Relaxed structures: Y2C

Shear strain was applied to Y2C between [11-20] and [1-100]. The strain is the decrease of the right angle between them, in hundredths of a radian. Only the atoms relaxed in the strained cells.

Y2C (R-3m), +1.5% shear strain between [11-20] and [1-100], relaxed in r2SCAN (our DFT code):
{"group": "P-1", "cell": {"a": 3.595, "b": 3.618, "c": 6.47, "alpha": 73.91, "beta": 73.94, "gamma": 60.65}, "sites": [["C", "1a", 0, 0, 0], ["Y", "2i", 0.2601, 0.2605, 0.2199]]}

Y2C (R-3m), +1.5% shear strain between [11-20] and [1-100], relaxed in PBEsol (our DFT code):
{"group": "P-1", "cell": {"a": 3.539, "b": 3.563, "c": 6.422, "alpha": 74.04, "beta": 74.08, "gamma": 60.65}, "sites": [["C", "1a", 0, 0, 0], ["Y", "2i", 0.2602, 0.261, 0.2195]]}

Y2C (R-3m), +1.5% shear strain between [11-20] and [1-100], relaxed in HISS (our DFT code):
{"group": "P-1", "cell": {"a": 3.602, "b": 3.626, "c": 6.419, "alpha": 73.74, "beta": 73.78, "gamma": 60.65}, "sites": [["C", "1a", 0, 0, 0], ["Y", "2i", 0.2597, 0.2599, 0.2212]]}

Y2C (R-3m), +1.5% shear strain between [11-20] and [1-100], relaxed in HSE06 (our DFT code):
{"group": "P-1", "cell": {"a": 3.597, "b": 3.62, "c": 6.439, "alpha": 73.82, "beta": 73.86, "gamma": 60.65}, "sites": [["C", "1a", 0, 0, 0], ["Y", "2i", 0.2598, 0.2601, 0.2208]]}

Y2C (R-3m), +3% shear strain between [11-20] and [1-100], relaxed in r2SCAN (our DFT code):
{"group": "P-1", "cell": {"a": 3.571, "b": 3.619, "c": 6.466, "alpha": 74.04, "beta": 74.11, "gamma": 61.29}, "sites": [["C", "1a", 0, 0, 0], ["Y", "2i", 0.2604, 0.2609, 0.2198]]}

Y2C (R-3m), +3% shear strain between [11-20] and [1-100], relaxed in PBEsol (our DFT code):
{"group": "P-1", "cell": {"a": 3.516, "b": 3.563, "c": 6.418, "alpha": 74.17, "beta": 74.25, "gamma": 61.29}, "sites": [["C", "1a", 0, 0, 0], ["Y", "2i", 0.2605, 0.2618, 0.2195]]}

Y2C (R-3m), +3% shear strain between [11-20] and [1-100], relaxed in HISS (our DFT code):
{"group": "P-1", "cell": {"a": 3.579, "b": 3.626, "c": 6.415, "alpha": 73.87, "beta": 73.95, "gamma": 61.29}, "sites": [["C", "1a", 0, 0, 0], ["Y", "2i", 0.26, 0.2601, 0.2211]]}

Y2C (R-3m), +3% shear strain between [11-20] and [1-100], relaxed in HSE06 (our DFT code):
{"group": "P-1", "cell": {"a": 3.573, "b": 3.621, "c": 6.435, "alpha": 73.95, "beta": 74.03, "gamma": 61.29}, "sites": [["C", "1a", 0, 0, 0], ["Y", "2i", 0.2601, 0.2604, 0.2208]]}

Y2C (R-3m), +4.5% shear strain between [11-20] and [1-100], relaxed in r2SCAN (our DFT code):
{"group": "P-1", "cell": {"a": 3.548, "b": 3.619, "c": 6.461, "alpha": 74.17, "beta": 74.29, "gamma": 61.95}, "sites": [["C", "1a", 0, 0, 0], ["Y", "2i", 0.2608, 0.2612, 0.2198]]}

Y2C (R-3m), +4.5% shear strain between [11-20] and [1-100], relaxed in PBEsol (our DFT code):
{"group": "P-1", "cell": {"a": 3.493, "b": 3.563, "c": 6.414, "alpha": 74.3, "beta": 74.42, "gamma": 61.95}, "sites": [["C", "1a", 0, 0, 0], ["Y", "2i", 0.261, 0.2625, 0.2195]]}

Y2C (R-3m), +4.5% shear strain between [11-20] and [1-100], relaxed in optPBE-vdW (VASP):
{"group": "P-1", "cell": {"a": 3.545, "b": 3.616, "c": 6.433, "alpha": 74.11, "beta": 74.23, "gamma": 61.95}, "sites": [["C", "1a", 0, 0, 0], ["Y", "2i", 0.2601, 0.2612, 0.2218]]}

Y2C (R-3m), +4.5% shear strain between [11-20] and [1-100], relaxed in HISS (our DFT code):
{"group": "P-1", "cell": {"a": 3.555, "b": 3.627, "c": 6.411, "alpha": 74.01, "beta": 74.12, "gamma": 61.95}, "sites": [["C", "1a", 0, 0, 0], ["Y", "2i", 0.2605, 0.2602, 0.2211]]}

Y2C (R-3m), +4.5% shear strain between [11-20] and [1-100], relaxed in HSE06 (our DFT code):
{"group": "P-1", "cell": {"a": 3.55, "b": 3.621, "c": 6.43, "alpha": 74.08, "beta": 74.2, "gamma": 61.95}, "sites": [["C", "1a", 0, 0, 0], ["Y", "2i", 0.2606, 0.2606, 0.2207]]}
